Relaxed structures: Pb2STe

The S and Te atoms of Pb2STe were arranged in different patterns on the sites that they share. All patterns used one cell of 16 atoms with 8 of these sites, and the atoms and the lattice relaxed.

Pb2STe (P-1), relaxed in HSE06 (VASP):
{"group": "P-1", "cell": {"a": 4.401, "b": 7.603, "c": 7.675, "alpha": 99.21, "beta": 106.65, "gamma": 90.0}, "sites": [["Pb", "1a", 0, 0, 0], ["Pb", "1e", 0.5, 0.5, 0], ["Pb", "2i", 0.2377, 0.7775, 0.4752], ["S", "2i", 0.3847, 0.1292, 0.7691], ["Te", "2i", 0.1352, 0.3763, 0.2703]]}

Pb2STe (P-1), relaxed in PBEsol (GPAW):
{"group": "P-1", "cell": {"a": 4.35, "b": 7.476, "c": 7.581, "alpha": 99.1, "beta": 106.67, "gamma": 90.0}, "sites": [["Pb", "1a", 0, 0, 0], ["Pb", "1e", 0.5, 0.5, 0], ["Pb", "2i", 0.2384, 0.7822, 0.4772], ["S", "2i", 0.3857, 0.1292, 0.7716], ["Te", "2i", 0.1364, 0.3771, 0.2728]]}

Pb2STe (P2/m), relaxed in HSE06 (VASP):
{"group": "P2/m", "cell": {"a": 4.438, "b": 4.437, "c": 6.281, "beta": 90.01}, "sites": [["Pb", "1d", 0.5, 0, 0], ["Pb", "1f", 0, 0.5, 0.5], ["S", "1b", 0, 0.5, 0], ["Te", "1g", 0.5, 0, 0.5]]}

Pb2STe (P2/m), relaxed in PBEsol (GPAW):
{"group": "P2/m", "cell": {"a": 4.381, "b": 4.378, "c": 6.199, "beta": 90.01}, "sites": [["Pb", "1a", 0, 0, 0], ["Pb", "1h", 0.5, 0.5, 0.5], ["S", "1c", 0, 0, 0.5], ["Te", "1e", 0.5, 0.5, 0]]}

Pb2STe (started in P2/m), relaxed in r2SCAN (VASP):
{"group": "Pmmm", "cell": {"a": 4.447, "b": 4.449, "c": 6.292}, "sites": [["Pb", "1b", 0.5, 0, 0], ["Pb", "1g", 0, 0.5, 0.5], ["S", "1d", 0.5, 0, 0.5], ["Te", "1e", 0, 0.5, 0]]}

Pb2STe (Cm), relaxed in HSE06 (VASP):
{"group": "Cm", "cell": {"a": 15.377, "b": 8.815, "c": 7.647, "beta": 109.11}, "sites": [["Pb", "2a", 0.0039, 0, 0.9998], ["Pb", "2a", 0.2611, 0, 0.562], ["Pb", "2a", 0.2698, 0.5, 0.5227], ["Pb", "2a", 0.4978, 0, 0.0126], ["Pb", "4b", 0.0047, 0.2276, 0.5343], ["Pb", "4b", 0.2657, 0.261, 0.0215], ["S", "2a", 0.1208, 0, 0.7729], ["S", "2a", 0.369, 0.5, 0.2464], ["S", "4b", 0.374, 0.252, 0.7681], ["Te", "2a", 0.122, 0.5, 0.7504], ["Te", "2a", 0.3759, 0, 0.2856], ["Te", "4b", 0.1257, 0.2492, 0.2685]]}

Pb2STe (Cm), relaxed in PBEsol (GPAW):
{"group": "Cm", "cell": {"a": 15.066, "b": 8.683, "c": 7.553, "beta": 109.34}, "sites": [["Pb", "2a", 0.256, 0, 0.5584], ["Pb", "2a", 0.2683, 0.5, 0.5193], ["Pb", "2a", 0.4942, 0, 0.0031], ["Pb", "2a", 0.4946, 0.5, 0.0048], ["Pb", "4b", 0.0002, 0.223, 0.5317], ["Pb", "4b", 0.259, 0.2505, 0.0141], ["S", "2a", 0.132, 0, 0.7877], ["S", "2a", 0.375, 0.5, 0.2458], ["S", "4b", 0.3786, 0.2508, 0.7711], ["Te", "2a", 0.1254, 0.5, 0.7488], ["Te", "2a", 0.3823, 0, 0.2931], ["Te", "4b", 0.1286, 0.2495, 0.2712]]}

Pb2STe (Cm), relaxed in r2SCAN (VASP):
{"group": "Cm", "cell": {"a": 15.38, "b": 8.83, "c": 7.666, "beta": 109.13}, "sites": [["Pb", "2a", 0.0025, 0, 0.0004], ["Pb", "2a", 0.2602, 0, 0.5622], ["Pb", "2a", 0.2698, 0.5, 0.5221], ["Pb", "2a", 0.497, 0, 0.0113], ["Pb", "4b", 0.0044, 0.2267, 0.5344], ["Pb", "4b", 0.2651, 0.2596, 0.0205], ["S", "2a", 0.1224, 0, 0.7749], ["S", "2a", 0.3697, 0.5, 0.2451], ["S", "4b", 0.3745, 0.2519, 0.7685], ["Te", "2a", 0.1224, 0.5, 0.7504], ["Te", "2a", 0.3764, 0, 0.2863], ["Te", "4b", 0.126, 0.249, 0.2688]]}
